Relaxed structures: In4AlSb5

In In4AlSb5, a fraction x of the Sb atoms was replaced by Bi. Every composition used one cell of 10 atoms with 5 of these sites, and the atoms and the lattice relaxed.

In4AlBi2Sb3 (P1), relaxed in PBEsol:
10
Lattice="-5.1584 5.1593 3.265 5.1551 -5.1591 3.2594 5.1484 5.1491 -3.2647" pbc="T T T"
In 3.035 6.228 -1.631
Sb 6.137 1.983 -0.088
Bi 0.017 0.007 -0.001
Bi 1.969 4.162 0.092
In 4.138 3.004 1.631
In 2.127 -1.056 1.664
Al -0.049 5.176 1.672
Sb -1.007 3.18 3.179
Sb 3.173 0.968 3.341
In 1.035 2.101 4.811

In4AlBi3Sb2 (C2), relaxed in PBEsol:
{"group": "C2", "cell": {"a": 14.641, "b": 6.564, "c": 10.367, "beta": 134.9}, "sites": [["Al", "2b", 0, 0.2371, 0.5], ["Bi", "2a", 0, 0.0001, 0], ["Bi", "4c", 0.0944, 0.4867, 0.786], ["In", "4c", 0.1048, 0.7503, 0.3096], ["In", "4c", 0.2052, 0.2566, 0.1083], ["Sb", "4c", 0.1929, 0.0128, 0.5955]]}

In4AlBi4Sb (P1), relaxed in PBEsol:
10
Lattice="-5.2159 5.2143 3.3038 5.2132 -5.2145 3.2998 5.2218 5.2204 -3.3041" pbc="T T T"
In 3.096 6.258 -1.652
Bi 6.202 2.018 -0.093
Bi 0.018 0.005 -0.001
Bi 2.018 4.204 0.093
Al -0.043 5.237 1.607
In 2.14 -1.013 1.688
In 4.166 3.064 1.694
Bi -0.999 3.214 3.216
Sb 3.199 1.001 3.381
In 1.082 2.11 4.915

In4AlBi5 (I-4), relaxed in PBEsol:
{"group": "I-4", "cell": {"a": 10.502, "c": 6.644}, "sites": [["Al", "2d", 0, 0.5, 0.75], ["Bi", "2a", 0, 0, 0], ["Bi", "8g", 0.0957, 0.3066, 0.5132], ["In", "8g", 0.0999, 0.7964, 0.2495]]}
